Relaxed structures: MoP

One point defect at a time was put into strained MoP: P interstitial; Mo interstitial. The perfect cell has 32 atoms. Its lattice was held, and the atoms relaxed.

MoP (Amm2), under +2% of biaxial strain in the (10-10) plane, relaxed in PBE (Quantum ESPRESSO):
{"group": "Amm2", "cell": {"a": 3.259, "b": 3.306, "c": 5.53}, "sites": [["Mo", "2a", 0, 0, 0.9985], ["P", "2b", 0.5, 0, 0.3348]]}

A neutral P interstitial in MoP (Amm2), under +2% of biaxial strain in the (10-10) plane, 32-atom cell, relaxed in PBE (Quantum ESPRESSO):
{"group": "Fmm2", "cell": {"a": 13.036, "b": 13.224, "c": 11.061}, "sites": [["Mo", "4a", 0, 0, 0.5057], ["Mo", "4a", 0, 0, 0.9731], ["Mo", "8b", 0.25, 0.25, 0.0046], ["Mo", "8c", 0, 0.1225, 0.7492], ["Mo", "8c", 0, 0.1481, 0.2673], ["Mo", "8c", 0, 0.2481, 0.0042], ["Mo", "8d", 0.249, 0, 0.0034], ["Mo", "16e", 0.2468, 0.1252, 0.2509], ["P", "4a", 0, 0, 0.1735], ["P", "8d", 0.1232, 0, 0.3406], ["P", "8d", 0.1329, 0, 0.824], ["P", "16e", 0.1235, 0.1271, 0.0826], ["P", "16e", 0.1267, 0.1251, 0.5845], ["P", "16e", 0.1306, 0.2418, 0.8379]]}

A neutral Mo interstitial in MoP (Amm2), under +2% of biaxial strain in the (10-10) plane, 32-atom cell, relaxed in PBE (Quantum ESPRESSO):
33
Lattice="0 6.518 -5.5303 0 6.518 5.5303 6.612 0 5.5303" pbc="T T T"
Mo 0 5.789 -3.152
Mo 2.102 6.689 -2.745
P 0 8.031 -1.943
P 0 4.362 -1.526
Mo 0 9.761 -0.08
Mo 3.302 3.294 0.021
Mo 0 6.468 -0.013
Mo 3.292 6.537 -0.025
Mo 0 3.11 0.288
P 4.921 4.936 0.817
P 1.619 8.158 0.841
P 1.691 11.454 0.817
P 1.714 1.578 0.905
P 1.666 4.886 0.945
P 4.898 8.096 0.905
Mo 4.9 3.265 2.679
Mo 1.577 6.552 2.712
Mo 1.712 9.783 2.679
Mo 1.683 3.242 2.772
Mo 4.51 6.689 2.786
Mo 4.929 9.76 2.772
P 0 4.84 3.564
P 0 8.249 3.605
P 3.224 4.87 3.667
P 3.388 11.388 3.667
P 3.449 1.765 3.757
P 3.163 8.283 3.757
Mo 0 6.503 5.28
Mo 3.32 6.537 5.505
Mo 3.31 3.294 5.551
P 4.993 8.158 6.372
P 4.946 4.886 6.476
Mo 5.035 6.552 8.242
